Relaxed structures: Bi2InSbTe6

In a sheet of Bi2InSbTe6, every In atom was replaced by Al, Sc or Ga. Each began in the structure of Bi2InSbTe6, and the atoms and the in-plane lattice relaxed within its symmetry.

A sheet of Bi2AlSbTe6, relaxed in PBE (GPAW):
10
Lattice="0 -7.5139 0 4.2825 0 0 0 0 20.3" pbc="T T F"
Te 2.141 -0.94 6.52
Te 0 -5.22 6.695
Bi 0 -2.473 8.022
Al 2.141 -6.212 8.207
Te 0 -7.406 9.984
Te 2.141 -3.943 10.016
Bi 0 -5.052 12.09
Sb 2.141 -1.231 12.117
Te 0 -2.435 13.795
Te 2.141 -6.415 13.868

A sheet of Bi2ScSbTe6, relaxed in PBE (GPAW):
10
Lattice="0 -7.5512 0 4.3143 0 0 0 0 20.4253" pbc="T T F"
Te 2.157 -1.036 6.492
Te 0 -5.209 6.66
Bi 0 -2.528 7.985
Sc 2.157 -6.251 8.337
Te 0 -7.49 10.1
Te 2.157 -3.856 10.125
Bi 0 -5.073 12.129
Sb 2.157 -1.239 12.276
Te 2.157 -6.381 13.934
Te 0 -2.469 13.897

A sheet of Bi2GaSbTe6, unstable to distortion according to a learned potential, relaxed in PBE (GPAW):
10
Lattice="0 -7.5495 0 4.2644 0 0 0 0 20.3507" pbc="T T F"
Te 2.132 -1.29 6.37
Te 0 -5.266 6.705
Ga 2.132 -6.626 7.909
Bi 0 -2.569 8.191
Te 0 -7.345 9.952
Te 2.132 -3.663 10.27
Sb 2.132 -1.192 12.028
Bi 0 -4.997 12.322
Te 0 -2.285 13.795
Te 2.132 -6.288 14.023

A sheet of Bi2GaSbTe6, held on the lattice of Bi2InSbTe6, relaxed in PBE (GPAW):
10
Lattice="0 -7.554 0 4.3662 0 0 0 0 20.3935" pbc="T T F"
Te 0 -4.786 6.225
Te 2.183 -0.728 6.773
Ga 2.183 -5.702 7.567
Bi 0 -2.3 8.284
Te 2.183 -4.234 9.886
Te 0 -0.234 10.483
Bi 0 -5.177 12.304
Sb 2.183 -1.453 12.271
Te 2.183 -6.622 13.943
Te 0 -2.756 14.076
